Relaxed structures: Mn3Fe3Pt2Ni4

One point defect at a time was put into Mn3Fe3Pt2Ni4: Pt-on-Mn antisite (next to 4 Mn, 6 Ni and 2 Pt); Ni-on-Mn antisite (next to 4 Mn, 4 Ni and 4 Pt). The perfect cell has 36 atoms. Its lattice was held, and the atoms relaxed.

Mn3Fe3Pt2Ni4 (P2/m), spin-polarized, relaxed in PBEsol:
{"group": "P2/m", "cell": {"a": 7.578, "b": 2.62, "c": 7.678, "beta": 109.38}, "sites": [["Fe", "1a", 0, 0, 0], ["Fe", "2m", 0.0138, 0, 0.6678], ["Mn", "1g", 0.5, 0, 0.5], ["Mn", "2m", 0.4859, 0, 0.8256], ["Ni", "2n", 0.2439, 0.5, 0.5827], ["Ni", "2n", 0.2507, 0.5, 0.914], ["Pt", "2n", 0.2486, 0.5, 0.2508]]}

A neutral Pt-on-Mn antisite (next to 4 Mn, 6 Ni and 2 Pt) in Mn3Fe3Pt2Ni4 (P2/m), 36-atom cell, spin-polarized, relaxed in PBEsol:
36
Lattice="-7.5783 0 -0.003 2.5503 0 -7.2418 0 -7.8602 0" pbc="T T T"
Fe -5.021 -5.228 -7.242
Fe -5.021 -2.633 -7.242
Fe -5.018 0 -7.231
Ni 0.455 -6.53 -6.615
Ni 0.416 -3.93 -6.623
Ni 0.455 -1.33 -6.615
Mn -1.581 -5.235 -5.968
Mn -1.581 -2.625 -5.968
Mn -1.58 0 -5.992
Pt -3.79 -6.548 -5.418
Pt -3.781 -3.93 -5.421
Pt -3.79 -1.312 -5.418
Fe 1.598 -5.232 -4.838
Fe 1.598 -2.628 -4.838
Fe 1.6 0 -4.84
Ni -0.357 -6.543 -4.231
Ni -0.365 -3.93 -4.221
Ni -0.357 -1.317 -4.231
Mn -2.506 -5.236 -3.623
Mn -2.506 -2.624 -3.623
Mn -2.482 0 -3.645
Ni -4.703 -6.538 -3.039
Ni -4.651 -3.93 -3.016
Ni -4.703 -1.322 -3.039
Fe -6.631 -5.215 -2.418
Fe -6.631 -2.646 -2.418
Fe -6.637 0 -2.434
Pt -1.191 -6.543 -1.824
Pt -1.257 -3.93 -1.811
Pt -1.191 -1.317 -1.824
Mn -3.449 -5.266 -1.266
Mn -3.449 -2.594 -1.266
Pt -3.462 0 -1.19
Ni -5.519 -6.519 -0.632
Ni -5.442 -3.93 -0.621
Ni -5.519 -1.342 -0.632

A neutral Ni-on-Mn antisite (next to 4 Mn, 4 Ni and 4 Pt) in Mn3Fe3Pt2Ni4 (P2/m), 36-atom cell, spin-polarized, relaxed in PBEsol:
{"group": "P2/m", "cell": {"a": 7.578, "b": 7.86, "c": 7.678, "beta": 109.38}, "sites": [["Fe", "1a", 0, 0, 0], ["Fe", "2i", 0, 0.3331, 0], ["Fe", "2m", 0.0147, 0, 0.6681], ["Fe", "4o", 0.0143, 0.3332, 0.6674], ["Mn", "2l", 0.5, 0.3252, 0.5], ["Mn", "2m", 0.4867, 0, 0.8257], ["Mn", "4o", 0.486, 0.3334, 0.8258], ["Ni", "1g", 0.5, 0, 0.5], ["Ni", "2n", 0.2449, 0.5, 0.5824], ["Ni", "2n", 0.2503, 0.5, 0.9138], ["Ni", "4o", 0.2436, 0.1657, 0.582], ["Ni", "4o", 0.2508, 0.1669, 0.914], ["Pt", "2n", 0.2501, 0.5, 0.2517], ["Pt", "4o", 0.2477, 0.1664, 0.2509]]}
